Orthorhombic TaW4Ti from first principles

This crystal was modelled from TaW4Mo (Cmm2; itself made from W by substitution) by replacing Mo by Ti.

Method
The geometry is from r2SCAN (our DFT code, 500 eV cutoff) under symmetry constraints. Values from PBEsol (our DFT code) follow a separate relaxation.

Computing times, on virtual CPUs of a shared AMD EPYC server
Method | k-points | One run
r2SCAN (our DFT code) | 14×14×3 | 65 s on 1 CPU
PBEsol (our DFT code) | 14×14×3 | 59 s on 1 CPU
SCAN (GPAW) | 14×14×3 | not given
HSE06 (our DFT code) | 11×11×3 | 89 s on 4 CPUs
PBEsol+DMFT (w2dynamics) | 14×14×2 | not given
One run is the wall time to compute the 6-atom cell from scratch, at fixed geometry with those k-points, plus any analysis of its bands, orbitals and charges, which differs between methods. DMFT's k-points and times are for primitive cells, which can have fewer atoms, and one run covers its bands and all the iterations of its loop.

The plasma energy is the unscreened one, from the bands' slopes on the Fermi surface, which was sampled on a fine grid of its own, and not on the k-mesh. It is not the plasmon's energy, which is shifted by transitions between bands. Among metals that have been measured, Drude fits to optical data mostly come within 10% of such values for simple and noble metals. They are up to about 40% lower for transition metals and their compounds, and lower still for strongly correlated ones. The mean over directions is a root mean square. Spin-orbit coupling can matter with Ta and W: in tests on metals with 5d elements, it lowered the plasma energy by 5% typically and 17% at most. The resistivity is only the part that phonons cause in a perfect, ordered crystal, by the Boltzmann equation with harmonic phonons and no thermal expansion. In tests, half of 74 compounds measured 1.1 to 2 times r2SCAN's value, or 1.2 to 2.1 times PBEsol's, in part from their defects. A quarter measured more, carbides often several times as much, and a few about a third less than was computed. Spin-orbit coupling is left out, and can matter with Ta or W: in tests with Ta, W, Re, Ir and Pt, leaving it out put the resistivity 4 to 36% low. The mean over directions is the inverse of the mean conductivity, and is near a polycrystal's value.

Structure
The crystal is orthorhombic (Cmm2). Its primitive cell in fractional coordinates:
a, b, c = 2.766, 2.766, 13.594 Å; α, β, γ = 90°, 90°, 109.74°
Ti 0 0 0.3273
Ta 0.5 0.5 0.5028
W 0 0 0.9991
W 0.5 0.5 0.1619
W 0 0 0.673
W 0.5 0.5 0.8359

Properties
Method | Formation energy (eV/atom) | Volume per atom (Å³) | Resistivity from phonons at 300 K (mean over directions), in μΩ cm | Drude plasma energy (mean over directions), in eV
r2SCAN | −0.001 | 16.31 | 26.24 | 5.51
PBEsol | −0.013 | 16.02 | 19.42 | 5.70

It has no band gap in r2SCAN, and the states at the Fermi level are mainly Ti d and W d. It has none in HSE06 either. VdW-DF2 in the program VASP disagrees on the volume per atom, giving 17.46 Å³. Dynamical mean-field theory (PBEsol+DMFT in w2dynamics; U = 3.7 eV and J = 0.57 eV on Ti d) describes the paramagnet at 600 K. Such results depend on U and J. The paramagnet is a Fermi liquid. It has a mass enhancement of 1.1 and no large unscreened d moment.

Stability
At 0 K, r2SCAN finds no imaginary vibration in a supercell of 300 atoms.